Relaxed structures: AuSb4Te7

In AuSb4Te7, one Sb atom in 12 (site 2 of 2) was replaced by Sn, Pb or Bi. All runs used one cell of 36 atoms, in which the atoms and the lattice relaxed.

AuSb4Te7 (P-3m1), relaxed in r2SCAN+D3(BJ) (our DFT code):
{"group": "P-3m1", "cell": {"a": 4.252, "c": 23.679}, "sites": [["Au", "1a", 0, 0, 0], ["Sb", "2d", "1/3", "2/3", 0.584], ["Sb", "2d", "1/3", "2/3", 0.854], ["Te", "1b", 0, 0, 0.5], ["Te", "2c", 0, 0, 0.2184], ["Te", "2d", "1/3", "2/3", 0.0652], ["Te", "2d", "1/3", "2/3", 0.3438]]}

AuSb4Te7 (P-3m1), relaxed in rVV10 (our DFT code):
{"group": "P-3m1", "cell": {"a": 4.369, "c": 23.494}, "sites": [["Au", "1a", 0, 0, 0], ["Sb", "2d", "1/3", "2/3", 0.1504], ["Sb", "2d", "1/3", "2/3", 0.4138], ["Te", "1b", 0, 0, 0.5], ["Te", "2c", 0, 0, 0.2244], ["Te", "2d", "1/3", "2/3", 0.6602], ["Te", "2d", "1/3", "2/3", 0.9335]]}

AuSb4Te7 (P-3m1), relaxed in vdW-DF2 (VASP) (doubtful: the cell's symmetry or starting geometry may have kept it from a lower structure):
{"group": "P-3m1", "cell": {"a": 4.493, "c": 24.735}, "sites": [["Au", "1a", 0, 0, 0], ["Sb", "2d", "1/3", "2/3", 0.5847], ["Sb", "2d", "1/3", "2/3", 0.8514], ["Te", "1b", 0, 0, 0.5], ["Te", "2c", 0, 0, 0.2196], ["Te", "2d", "1/3", "2/3", 0.0664], ["Te", "2d", "1/3", "2/3", 0.3449]]}

AuSb4Te7 (P-3m1), relaxed in r2SCAN+rVV10 (our DFT code):
{"group": "P-3m1", "cell": {"a": 4.256, "c": 23.709}, "sites": [["Au", "1a", 0, 0, 0], ["Sb", "2d", "1/3", "2/3", 0.584], ["Sb", "2d", "1/3", "2/3", 0.8541], ["Te", "1b", 0, 0, 0.5], ["Te", "2c", 0, 0, 0.2184], ["Te", "2d", "1/3", "2/3", 0.065], ["Te", "2d", "1/3", "2/3", 0.3437]]}

AuSb4Te7 (P-3m1), relaxed in HSE06+D3(BJ) (our DFT code):
{"group": "P-3m1", "cell": {"a": 4.18, "c": 22.766}, "sites": [["Au", "1a", 0, 0, 0], ["Sb", "2d", "1/3", "2/3", 0.586], ["Sb", "2d", "1/3", "2/3", 0.8504], ["Te", "1b", 0, 0, 0.5], ["Te", "2c", 0, 0, 0.2247], ["Te", "2d", "1/3", "2/3", 0.0672], ["Te", "2d", "1/3", "2/3", 0.3388]]}

Sn substituting for Sb (site 2 of 2) in AuSb4Te7 (P-3m1), 1 in 12, relaxed in r2SCAN+D3(BJ) (our DFT code):
{"group": "P31m", "cell": {"a": 7.358, "c": 23.569}, "sites": [["Au", "3c", 0, 0.6668, 0.9999], ["Sb", "1a", 0, 0, 0.1467], ["Sb", "2b", "1/3", "2/3", 0.1472], ["Sb", "2b", "1/3", "2/3", 0.4143], ["Sb", "3c", 0, 0.3328, 0.5842], ["Sb", "3c", 0, 0.3335, 0.8527], ["Sn", "1a", 0, 0, 0.4169], ["Te", "1a", 0, 0, 0.6581], ["Te", "1a", 0, 0, 0.9346], ["Te", "2b", "1/3", "2/3", 0.6572], ["Te", "2b", "1/3", "2/3", 0.9345], ["Te", "3c", 0, 0.3339, 0.0652], ["Te", "3c", 0, 0.3375, 0.3429], ["Te", "3c", 0, 0.6656, 0.5011], ["Te", "3c", 0, 0.6663, 0.7799], ["Te", "3c", 0, 0.669, 0.2198]]}

Sn substituting for Sb (site 2 of 2) in AuSb4Te7 (P-3m1), 1 in 12, relaxed in rVV10 (our DFT code):
{"group": "P31m", "cell": {"a": 7.567, "c": 23.443}, "sites": [["Au", "3c", 0, 0.6667, 0.9999], ["Sb", "1a", 0, 0, 0.1511], ["Sb", "2b", "1/3", "2/3", 0.1511], ["Sb", "2b", "1/3", "2/3", 0.4121], ["Sb", "3c", 0, 0.3332, 0.586], ["Sb", "3c", 0, 0.3343, 0.8488], ["Sn", "1a", 0, 0, 0.4146], ["Te", "1a", 0, 0, 0.6614], ["Te", "1a", 0, 0, 0.935], ["Te", "2b", "1/3", "2/3", 0.6606], ["Te", "2b", "1/3", "2/3", 0.933], ["Te", "3c", 0, 0.3368, 0.0663], ["Te", "3c", 0, 0.3394, 0.3391], ["Te", "3c", 0, 0.6651, 0.5015], ["Te", "3c", 0, 0.6656, 0.7746], ["Te", "3c", 0, 0.671, 0.2253]]}

Sn substituting for Sb (site 2 of 2) in AuSb4Te7 (P-3m1), 1 in 12, relaxed in vdW-DF2 (VASP) (doubtful: the cells may differ in a second way, such as a distortion that only some of them made, so their differences needn't come from the stated change):
{"group": "P31m", "cell": {"a": 7.839, "c": 24.738}, "sites": [["Au", "3c", 0, 0.3229, 0.9982], ["Sb", "1a", 0, 0, 0.8365], ["Sb", "2b", "1/3", "2/3", 0.5869], ["Sb", "2b", "1/3", "2/3", 0.8515], ["Sb", "3c", 0, 0.6469, 0.1546], ["Sb", "3c", 0, 0.6665, 0.4158], ["Sn", "1a", 0, 0, 0.5821], ["Te", "1a", 0, 0, 0.0503], ["Te", "1a", 0, 0, 0.3445], ["Te", "2b", "1/3", "2/3", 0.0756], ["Te", "2b", "1/3", "2/3", 0.3455], ["Te", "3c", 0, 0.3226, 0.7755], ["Te", "3c", 0, 0.3352, 0.4977], ["Te", "3c", 0, 0.3395, 0.2252], ["Te", "3c", 0, 0.6211, 0.9339], ["Te", "3c", 0, 0.6572, 0.655]]}

Sn substituting for Sb (site 2 of 2) in AuSb4Te7 (P-3m1), 1 in 12, relaxed in r2SCAN+rVV10 (our DFT code):
{"group": "P31m", "cell": {"a": 7.364, "c": 23.605}, "sites": [["Au", "3c", 0, 0.6668, 0.9999], ["Sb", "1a", 0, 0, 0.1466], ["Sb", "2b", "1/3", "2/3", 0.147], ["Sb", "2b", "1/3", "2/3", 0.4142], ["Sb", "3c", 0, 0.3329, 0.5841], ["Sb", "3c", 0, 0.3334, 0.853], ["Sn", "1a", 0, 0, 0.417], ["Te", "1a", 0, 0, 0.6579], ["Te", "1a", 0, 0, 0.9348], ["Te", "2b", "1/3", "2/3", 0.6571], ["Te", "2b", "1/3", "2/3", 0.9347], ["Te", "3c", 0, 0.3338, 0.065], ["Te", "3c", 0, 0.3372, 0.3429], ["Te", "3c", 0, 0.6656, 0.5011], ["Te", "3c", 0, 0.6663, 0.7801], ["Te", "3c", 0, 0.6686, 0.2197]]}

Sn substituting for Sb (site 2 of 2) in AuSb4Te7 (P-3m1), 1 in 12, relaxed in HSE06+D3(BJ) (our DFT code):
{"group": "P31m", "cell": {"a": 7.233, "c": 22.738}, "sites": [["Au", "3c", 0, 0.6671, 0.9999], ["Sb", "1a", 0, 0, 0.1496], ["Sb", "2b", "1/3", "2/3", 0.1504], ["Sb", "2b", "1/3", "2/3", 0.4127], ["Sb", "3c", 0, 0.3329, 0.5858], ["Sb", "3c", 0, 0.3335, 0.8497], ["Sn", "1a", 0, 0, 0.4153], ["Te", "1a", 0, 0, 0.6623], ["Te", "1a", 0, 0, 0.9329], ["Te", "2b", "1/3", "2/3", 0.6615], ["Te", "2b", "1/3", "2/3", 0.9327], ["Te", "3c", 0, 0.3342, 0.067], ["Te", "3c", 0, 0.3374, 0.3385], ["Te", "3c", 0, 0.6653, 0.5011], ["Te", "3c", 0, 0.666, 0.7745], ["Te", "3c", 0, 0.6697, 0.2253]]}

Pb substituting for Sb (site 2 of 2) in AuSb4Te7 (P-3m1), 1 in 12, relaxed in r2SCAN+D3(BJ) (our DFT code):
{"group": "P31m", "cell": {"a": 7.375, "c": 23.575}, "sites": [["Au", "3c", 0, 0.3325, 0.0008], ["Pb", "1a", 0, 0, 0.5841], ["Sb", "1a", 0, 0, 0.8553], ["Sb", "2b", "1/3", "2/3", 0.586], ["Sb", "2b", "1/3", "2/3", 0.8534], ["Sb", "3c", 0, 0.666, 0.1475], ["Sb", "3c", 0, 0.6679, 0.4141], ["Te", "1a", 0, 0, 0.0653], ["Te", "1a", 0, 0, 0.3401], ["Te", "2b", "1/3", "2/3", 0.0659], ["Te", "2b", "1/3", "2/3", 0.3414], ["Te", "3c", 0, 0.3261, 0.7815], ["Te", "3c", 0, 0.3342, 0.22], ["Te", "3c", 0, 0.3374, 0.496], ["Te", "3c", 0, 0.6463, 0.6584], ["Te", "3c", 0, 0.6642, 0.9357]]}

Pb substituting for Sb (site 2 of 2) in AuSb4Te7 (P-3m1), 1 in 12, relaxed in rVV10 (our DFT code):
{"group": "P31m", "cell": {"a": 7.582, "c": 23.461}, "sites": [["Au", "3c", 0, 0.6673, 0.9996], ["Pb", "1a", 0, 0, 0.4143], ["Sb", "1a", 0, 0, 0.1501], ["Sb", "2b", "1/3", "2/3", 0.1506], ["Sb", "2b", "1/3", "2/3", 0.4117], ["Sb", "3c", 0, 0.3323, 0.5871], ["Sb", "3c", 0, 0.3356, 0.8487], ["Te", "1a", 0, 0, 0.6625], ["Te", "1a", 0, 0, 0.9364], ["Te", "2b", "1/3", "2/3", 0.6613], ["Te", "2b", "1/3", "2/3", 0.9324], ["Te", "3c", 0, 0.3408, 0.0657], ["Te", "3c", 0, 0.3501, 0.338], ["Te", "3c", 0, 0.6622, 0.5034], ["Te", "3c", 0, 0.6647, 0.7749], ["Te", "3c", 0, 0.6756, 0.2243]]}

Pb substituting for Sb (site 2 of 2) in AuSb4Te7 (P-3m1), 1 in 12, relaxed in vdW-DF2 (VASP) (doubtful: the cells may differ in a second way, such as a distortion that only some of them made, so their differences needn't come from the stated change):
{"group": "P31m", "cell": {"a": 7.852, "c": 24.74}, "sites": [["Au", "3c", 0, 0.3229, 0.9987], ["Pb", "1a", 0, 0, 0.5821], ["Sb", "1a", 0, 0, 0.8386], ["Sb", "2b", "1/3", "2/3", 0.5873], ["Sb", "2b", "1/3", "2/3", 0.8519], ["Sb", "3c", 0, 0.6472, 0.1547], ["Sb", "3c", 0, 0.6671, 0.4145], ["Te", "1a", 0, 0, 0.0506], ["Te", "1a", 0, 0, 0.3435], ["Te", "2b", "1/3", "2/3", 0.0756], ["Te", "2b", "1/3", "2/3", 0.3442], ["Te", "3c", 0, 0.3202, 0.7768], ["Te", "3c", 0, 0.3362, 0.4956], ["Te", "3c", 0, 0.3394, 0.225], ["Te", "3c", 0, 0.6208, 0.9346], ["Te", "3c", 0, 0.6469, 0.6558]]}

Pb substituting for Sb (site 2 of 2) in AuSb4Te7 (P-3m1), 1 in 12, relaxed in r2SCAN+rVV10 (our DFT code):
{"group": "P31m", "cell": {"a": 7.381, "c": 23.608}, "sites": [["Au", "3c", 0, 0.6676, 0.9992], ["Pb", "1a", 0, 0, 0.416], ["Sb", "1a", 0, 0, 0.1447], ["Sb", "2b", "1/3", "2/3", 0.1465], ["Sb", "2b", "1/3", "2/3", 0.4141], ["Sb", "3c", 0, 0.3322, 0.5858], ["Sb", "3c", 0, 0.3337, 0.8527], ["Te", "1a", 0, 0, 0.6598], ["Te", "1a", 0, 0, 0.935], ["Te", "2b", "1/3", "2/3", 0.6586], ["Te", "2b", "1/3", "2/3", 0.9343], ["Te", "3c", 0, 0.3358, 0.0641], ["Te", "3c", 0, 0.3537, 0.3416], ["Te", "3c", 0, 0.6626, 0.504], ["Te", "3c", 0, 0.6657, 0.7801], ["Te", "3c", 0, 0.6736, 0.2184]]}

Pb substituting for Sb (site 2 of 2) in AuSb4Te7 (P-3m1), 1 in 12, relaxed in HSE06+D3(BJ) (our DFT code):
{"group": "P31m", "cell": {"a": 7.251, "c": 22.741}, "sites": [["Au", "3c", 0, 0.3318, 0.0005], ["Pb", "1a", 0, 0, 0.5855], ["Sb", "1a", 0, 0, 0.8525], ["Sb", "2b", "1/3", "2/3", 0.5877], ["Sb", "2b", "1/3", "2/3", 0.8498], ["Sb", "3c", 0, 0.6664, 0.1502], ["Sb", "3c", 0, 0.6683, 0.413], ["Te", "1a", 0, 0, 0.0667], ["Te", "1a", 0, 0, 0.336], ["Te", "2b", "1/3", "2/3", 0.0673], ["Te", "2b", "1/3", "2/3", 0.3379], ["Te", "3c", 0, 0.3248, 0.7759], ["Te", "3c", 0, 0.3347, 0.225], ["Te", "3c", 0, 0.3387, 0.4967], ["Te", "3c", 0, 0.6492, 0.663], ["Te", "3c", 0, 0.6638, 0.9337]]}

Bi substituting for Sb (site 2 of 2) in AuSb4Te7 (P-3m1), 1 in 12, relaxed in r2SCAN+D3(BJ) (our DFT code):
{"group": "P31m", "cell": {"a": 7.379, "c": 23.719}, "sites": [["Au", "3c", 0, 0.6669, 0.9997], ["Bi", "1a", 0, 0, 0.4167], ["Sb", "1a", 0, 0, 0.1445], ["Sb", "2b", "1/3", "2/3", 0.1454], ["Sb", "2b", "1/3", "2/3", 0.4157], ["Sb", "3c", 0, 0.3316, 0.5851], ["Sb", "3c", 0, 0.3336, 0.8542], ["Te", "1a", 0, 0, 0.6575], ["Te", "1a", 0, 0, 0.9351], ["Te", "2b", "1/3", "2/3", 0.6567], ["Te", "2b", "1/3", "2/3", 0.9346], ["Te", "3c", 0, 0.3349, 0.0645], ["Te", "3c", 0, 0.3442, 0.343], ["Te", "3c", 0, 0.6646, 0.5014], ["Te", "3c", 0, 0.6664, 0.7821], ["Te", "3c", 0, 0.6703, 0.2171]]}

Bi substituting for Sb (site 2 of 2) in AuSb4Te7 (P-3m1), 1 in 12, relaxed in rVV10 (our DFT code):
{"group": "P31m", "cell": {"a": 7.581, "c": 23.522}, "sites": [["Au", "3c", 0, 0.667, 0.9997], ["Bi", "1a", 0, 0, 0.4145], ["Sb", "1a", 0, 0, 0.1495], ["Sb", "2b", "1/3", "2/3", 0.1497], ["Sb", "2b", "1/3", "2/3", 0.4134], ["Sb", "3c", 0, 0.332, 0.5872], ["Sb", "3c", 0, 0.3347, 0.8498], ["Te", "1a", 0, 0, 0.6612], ["Te", "1a", 0, 0, 0.935], ["Te", "2b", "1/3", "2/3", 0.6606], ["Te", "2b", "1/3", "2/3", 0.9326], ["Te", "3c", 0, 0.3377, 0.066], ["Te", "3c", 0, 0.3423, 0.339], ["Te", "3c", 0, 0.6648, 0.5012], ["Te", "3c", 0, 0.6656, 0.776], ["Te", "3c", 0, 0.6716, 0.2234]]}

Bi substituting for Sb (site 2 of 2) in AuSb4Te7 (P-3m1), 1 in 12, relaxed in vdW-DF2 (VASP) (doubtful: the cells may differ in a second way, such as a distortion that only some of them made, so their differences needn't come from the stated change):
{"group": "P31m", "cell": {"a": 7.851, "c": 24.88}, "sites": [["Au", "3c", 0, 0.3208, 0.9976], ["Bi", "1a", 0, 0, 0.5821], ["Sb", "1a", 0, 0, 0.8369], ["Sb", "2b", "1/3", "2/3", 0.5848], ["Sb", "2b", "1/3", "2/3", 0.8526], ["Sb", "3c", 0, 0.6451, 0.1539], ["Sb", "3c", 0, 0.6668, 0.4153], ["Te", "1a", 0, 0, 0.0496], ["Te", "1a", 0, 0, 0.346], ["Te", "2b", "1/3", "2/3", 0.0762], ["Te", "2b", "1/3", "2/3", 0.3462], ["Te", "3c", 0, 0.3218, 0.7768], ["Te", "3c", 0, 0.3333, 0.4992], ["Te", "3c", 0, 0.3395, 0.2242], ["Te", "3c", 0, 0.6183, 0.9342], ["Te", "3c", 0, 0.6575, 0.6541]]}

Bi substituting for Sb (site 2 of 2) in AuSb4Te7 (P-3m1), 1 in 12, relaxed in r2SCAN+rVV10 (our DFT code):
{"group": "P31m", "cell": {"a": 7.385, "c": 23.745}, "sites": [["Au", "3c", 0, 0.6669, 0.9997], ["Bi", "1a", 0, 0, 0.4168], ["Sb", "1a", 0, 0, 0.1444], ["Sb", "2b", "1/3", "2/3", 0.1453], ["Sb", "2b", "1/3", "2/3", 0.4157], ["Sb", "3c", 0, 0.3316, 0.5851], ["Sb", "3c", 0, 0.3336, 0.8543], ["Te", "1a", 0, 0, 0.6575], ["Te", "1a", 0, 0, 0.9352], ["Te", "2b", "1/3", "2/3", 0.6568], ["Te", "2b", "1/3", "2/3", 0.9348], ["Te", "3c", 0, 0.3349, 0.0643], ["Te", "3c", 0, 0.3441, 0.343], ["Te", "3c", 0, 0.6646, 0.5014], ["Te", "3c", 0, 0.6664, 0.7822], ["Te", "3c", 0, 0.6702, 0.2171]]}

Bi substituting for Sb (site 2 of 2) in AuSb4Te7 (P-3m1), 1 in 12, relaxed in HSE06+D3(BJ) (our DFT code):
{"group": "P31m", "cell": {"a": 7.255, "c": 22.776}, "sites": [["Au", "3c", 0, 0.6671, 0.9997], ["Bi", "1a", 0, 0, 0.4146], ["Sb", "1a", 0, 0, 0.1478], ["Sb", "2b", "1/3", "2/3", 0.1493], ["Sb", "2b", "1/3", "2/3", 0.4136], ["Sb", "3c", 0, 0.3314, 0.5872], ["Sb", "3c", 0, 0.3333, 0.8505], ["Te", "1a", 0, 0, 0.6628], ["Te", "1a", 0, 0, 0.933], ["Te", "2b", "1/3", "2/3", 0.6617], ["Te", "2b", "1/3", "2/3", 0.9326], ["Te", "3c", 0, 0.3349, 0.0666], ["Te", "3c", 0, 0.3433, 0.3378], ["Te", "3c", 0, 0.6634, 0.5014], ["Te", "3c", 0, 0.6661, 0.7758], ["Te", "3c", 0, 0.6711, 0.2235]]}
